Relaxed structures: AgCu2

One point defect at a time was put into AgCu2: Ag vacancy (site 1 of 3); Cu-on-Ag antisite (site 1 of 3). The perfect cell has 36 atoms. Its lattice was held, and the atoms relaxed.

A neutral Ag vacancy (site 1 of 3) in AgCu2 (Cm), 36-atom cell, relaxed in r2SCAN:
35
Lattice="-0.0028 -5.5537 -0.0024 5.5537 0.0028 0.0024 1.3959 1.3959 15.6699" pbc="T T T"
Cu 2.848 -2.703 0.002
Cu 1.382 -4.169 1.389
Cu 4.173 -4.166 1.49
Cu 1.385 -1.378 1.49
Cu 4.172 -1.379 1.617
Cu 2.728 -2.823 3.014
Cu 5.605 -2.821 3.027
Cu 2.73 0.054 3.027
Cu 5.605 0.054 3.037
Cu 4.163 -4.157 4.549
Cu 1.393 -1.388 4.549
Cu 4.163 -1.387 4.463
Cu 1.391 -4.16 4.638
Cu 2.816 -2.735 6.073
Cu 5.515 -2.733 6.076
Cu 2.818 -0.036 6.076
Cu 5.516 -0.034 6.071
Ag 1.387 -4.164 7.9
Ag 4.165 -4.162 7.961
Ag 1.389 -1.386 7.961
Ag 4.167 -1.384 8.024
Cu 2.749 -2.802 9.826
Cu 5.58 -2.799 9.846
Cu 2.752 0.029 9.846
Cu 5.582 0.031 9.846
Ag 1.381 -4.17 11.747
Ag 4.169 -4.165 11.714
Ag 1.386 -1.381 11.714
Ag 4.171 -1.38 11.678
Ag 5.552 -2.746 13.843
Ag 2.805 0.001 13.843
Ag 2.781 -2.77 13.919
Cu 6.876 1.325 15.645
Cu 6.881 -1.301 15.658
Cu 4.25 1.33 15.658

A neutral Ag vacancy (site 1 of 3) in AgCu2 (Cm), 36-atom cell, relaxed in PBEsol:
35
Lattice="-0.0044 -5.5097 -0.0032 5.5097 0.0044 0.0032 1.3877 1.3877 15.5875" pbc="T T T"
Cu 1.371 -4.134 1.364
Cu 4.137 -4.131 1.461
Cu 1.375 -1.368 1.461
Cu 4.137 -1.368 1.583
Cu 2.71 -2.796 2.996
Cu 5.556 -2.793 3.007
Cu 2.712 0.051 3.007
Cu 5.557 0.052 3.016
Cu 4.13 -4.123 4.538
Cu 1.382 -1.376 4.538
Cu 4.131 -1.374 4.462
Cu 1.379 -4.126 4.616
Cu 2.788 -2.717 6.072
Cu 5.477 -2.715 6.076
Cu 2.791 -0.028 6.076
Cu 5.48 -0.026 6.072
Ag 1.376 -4.129 7.891
Ag 4.132 -4.127 7.941
Ag 1.379 -1.373 7.941
Ag 4.135 -1.371 7.992
Cu 2.736 -2.77 9.791
Cu 5.53 -2.767 9.809
Cu 2.738 0.025 9.809
Cu 5.533 0.028 9.809
Ag 4.14 -1.365 11.632
Ag 1.372 -4.134 11.681
Ag 4.139 -4.129 11.658
Ag 1.376 -1.367 11.658
Ag 5.511 -2.725 13.743
Ag 2.78 0.006 13.743
Ag 2.761 -2.744 13.815
Cu 4.212 -1.293 15.546
Cu 6.828 -1.287 15.536
Cu 4.218 1.323 15.536
Cu 6.826 1.321 15.527

A neutral Ag vacancy (site 1 of 3) in AgCu2 (Cm), 36-atom cell, relaxed in r2SCAN+D3(BJ):
35
Lattice="-0.0024 -5.5373 -0.0035 5.5373 0.0024 0.0035 1.3949 1.3949 15.3755" pbc="T T T"
Cu 2.855 -2.68 0.001
Cu 1.375 -4.159 1.324
Cu 4.165 -4.156 1.458
Cu 1.379 -1.37 1.458
Cu 4.162 -1.372 1.611
Cu 2.709 -2.826 2.95
Cu 5.602 -2.824 2.967
Cu 2.71 0.067 2.967
Cu 5.602 0.067 2.982
Cu 4.151 -1.384 4.353
Cu 4.15 -4.143 4.46
Cu 1.392 -1.385 4.46
Cu 1.39 -4.145 4.576
Cu 2.822 -2.713 5.959
Cu 5.488 -2.712 5.961
Cu 2.823 -0.047 5.961
Cu 5.489 -0.046 5.955
Ag 1.384 -4.15 7.727
Ag 4.154 -4.149 7.81
Ag 1.386 -1.381 7.81
Ag 4.156 -1.379 7.896
Cu 2.731 -2.803 9.649
Cu 5.576 -2.801 9.666
Cu 2.734 0.041 9.666
Cu 5.577 0.042 9.664
Ag 4.161 -4.152 11.506
Ag 1.383 -1.374 11.506
Ag 4.162 -1.373 11.455
Ag 1.376 -4.159 11.554
Ag 5.535 -2.725 13.583
Ag 2.81 0 13.583
Ag 2.776 -2.758 13.674
Cu 6.842 1.307 15.336
Cu 6.849 -1.277 15.356
Cu 4.258 1.314 15.356

A neutral Cu-on-Ag antisite (site 1 of 3) in AgCu2 (Cm), 36-atom cell, relaxed in r2SCAN:
36
Lattice="-0.0028 -5.5537 -0.0024 5.5537 0.0028 0.0024 1.3959 1.3959 15.6699" pbc="T T T"
Cu 1.388 -4.163 1.376
Cu 4.165 -4.162 1.505
Cu 1.389 -1.386 1.505
Cu 4.167 -1.384 1.63
Cu 2.725 -2.826 3.027
Cu 5.606 -2.825 3.027
Cu 2.726 0.055 3.027
Cu 5.608 0.057 3.027
Cu 4.166 -4.163 4.549
Cu 1.388 -1.385 4.549
Cu 4.168 -1.383 4.461
Cu 1.387 -4.164 4.642
Cu 2.817 -2.734 6.068
Cu 5.514 -2.733 6.072
Cu 2.818 -0.037 6.072
Cu 5.516 -0.035 6.075
Ag 1.389 -4.162 7.895
Ag 4.164 -4.16 7.958
Ag 1.391 -1.387 7.958
Ag 4.166 -1.385 8.02
Cu 2.754 -2.797 9.843
Cu 5.58 -2.795 9.839
Cu 2.756 0.029 9.839
Cu 5.581 0.03 9.832
Ag 1.382 -4.169 11.739
Ag 4.174 -4.167 11.714
Ag 1.384 -1.377 11.714
Ag 4.175 -1.376 11.688
Ag 5.555 -2.76 13.836
Ag 2.791 0.004 13.836
Cu 5.562 0.011 13.844
Ag 2.783 -2.768 13.922
Cu 4.251 -1.3 15.655
Cu 6.873 -1.299 15.654
Cu 4.252 1.322 15.654
Cu 6.874 1.323 15.653

A neutral Cu-on-Ag antisite (site 1 of 3) in AgCu2 (Cm), 36-atom cell, relaxed in PBEsol:
36
Lattice="-0.0044 -5.5097 -0.0032 5.5097 0.0044 0.0032 1.3877 1.3877 15.5875" pbc="T T T"
Cu 1.376 -4.129 1.362
Cu 4.131 -4.127 1.479
Cu 1.378 -1.374 1.479
Cu 4.133 -1.372 1.596
Cu 2.708 -2.797 3.011
Cu 5.556 -2.795 3.011
Cu 2.71 0.051 3.011
Cu 5.559 0.053 3.011
Cu 4.132 -4.128 4.54
Cu 1.377 -1.373 4.54
Cu 4.135 -1.371 4.464
Cu 1.375 -4.13 4.62
Cu 2.788 -2.718 6.068
Cu 5.477 -2.715 6.073
Cu 2.79 -0.029 6.073
Cu 5.479 -0.026 6.076
Ag 1.378 -4.127 7.887
Ag 4.131 -4.125 7.937
Ag 1.38 -1.374 7.937
Ag 4.134 -1.372 7.987
Cu 2.739 -2.766 9.802
Cu 5.53 -2.764 9.799
Cu 2.742 0.025 9.799
Cu 5.532 0.027 9.793
Ag 4.143 -1.362 11.635
Ag 1.373 -4.132 11.67
Ag 4.142 -4.13 11.653
Ag 1.376 -1.363 11.653
Ag 5.514 -2.736 13.74
Ag 2.769 0.009 13.74
Cu 5.52 0.014 13.731
Ag 2.762 -2.743 13.817
Cu 4.214 -1.291 15.539
Cu 6.825 -1.289 15.539
Cu 4.217 1.319 15.539
Cu 6.827 1.322 15.539

A neutral Cu-on-Ag antisite (site 1 of 3) in AgCu2 (Cm), 36-atom cell, relaxed in r2SCAN+D3(BJ):
36
Lattice="-0.0024 -5.5373 -0.0035 5.5373 0.0024 0.0035 1.3949 1.3949 15.3755" pbc="T T T"
Cu 1.384 -4.151 1.338
Cu 4.155 -4.15 1.478
Cu 1.385 -1.38 1.478
Cu 4.156 -1.379 1.614
Cu 2.712 -2.823 2.969
Cu 5.597 -2.822 2.971
Cu 2.713 0.062 2.971
Cu 5.598 0.063 2.973
Cu 4.156 -1.379 4.364
Cu 4.154 -4.149 4.461
Cu 1.386 -1.381 4.461
Cu 1.385 -4.15 4.569
Cu 2.816 -2.719 5.953
Cu 5.493 -2.718 5.957
Cu 2.817 -0.042 5.957
Cu 5.494 -0.041 5.96
Ag 1.387 -4.148 7.732
Ag 4.154 -4.147 7.806
Ag 1.388 -1.381 7.806
Ag 4.155 -1.38 7.879
Cu 5.571 0.036 9.647
Cu 2.743 -2.792 9.658
Cu 5.571 -2.79 9.654
Cu 2.744 0.036 9.654
Ag 1.381 -4.154 11.526
Ag 4.165 -4.152 11.496
Ag 1.383 -1.37 11.496
Ag 4.164 -1.37 11.464
Ag 5.541 -2.747 13.579
Ag 2.788 0.006 13.579
Cu 5.548 0.013 13.571
Ag 2.778 -2.757 13.664
Cu 4.245 -1.29 15.365
Cu 6.852 -1.288 15.362
Cu 4.247 1.317 15.362
Cu 6.853 1.318 15.36
